Trigonal Au3SbS3 from first principles

This crystal was derived from Ag3SbS3 (R3c) by replacing Ag by Au.

The geometry is from PBEsol (VASP, 500 eV cutoff) under symmetry constraints. Single-point runs followed with the hybrid HSE06@PBE (GPAW) and r2SCAN (GPAW). Values from the machine-learned potential PET-OMat-S+D3(BJ) follow a separate relaxation.

Computing times, on virtual CPUs of a shared server
Method | k-points | One run
PBEsol (VASP) | 4×4×4 | not given
r2SCAN (GPAW) | 4×4×4 | 20 min on 8 CPUs
HSE06@PBE (GPAW) | 2×2×2 | 2.4 min on 4 CPUs
PET-OMat-S+D3(BJ) | n/a | under 1 s on 1 CPU
One run is the wall time to compute the 14-atom cell from scratch, at fixed geometry with those k-points, plus any analysis of its bands, orbitals and charges, which differs between methods.

The HSE06@PBE k-mesh misses a band edge, which was reached by a step of 0.22 eV along the PBEsol bands. The formation energy's elemental references include the S8 molecule.

The crystal is trigonal (R3c). Its primitive cell in extended XYZ format, in Å:
14
Lattice="5.2698 3.0425 3.0906 -5.2698 3.0425 3.0906 0 -6.085 3.0906" pbc="T T T"
S -0.013 -3.995 4.317
S 3.466 1.986 4.317
S 1.803 -1.057 5.862
S 0.013 2.09 5.862
S -3.453 2.009 4.317
S -1.817 -1.033 5.862
Au -0.861 -2.462 2.806
Au -1.702 1.977 2.806
Au 0.861 3.623 4.352
Au -3.568 -1.065 4.352
Au 2.563 0.485 2.806
Au 2.707 -2.557 4.352
Sb 0 0 4.351
Sb 0 0 8.987

Property | Method and value
Band gap (eV) | PBEsol gives 0.78, HSE06@PBE gives 1.42, r2SCAN gives 1.03
Formation energy (eV/atom) | PBEsol gives −0.125, PET-OMat-S+D3(BJ) gives −0.183
Volume per atom (Å³) | PBEsol gives 21.24, PET-OMat-S+D3(BJ) gives 21.39
Bulk modulus (GPa) | PET-OMat-S+D3(BJ) gives 48
Harmonic-mean hole mass (m_e) | PBEsol gives 0.42

In PBEsol the gap is indirect; the valence edge is mainly S p and Au d.

At 0 K, PET-OMat-S+D3(BJ) finds no imaginary vibration at the zone centre.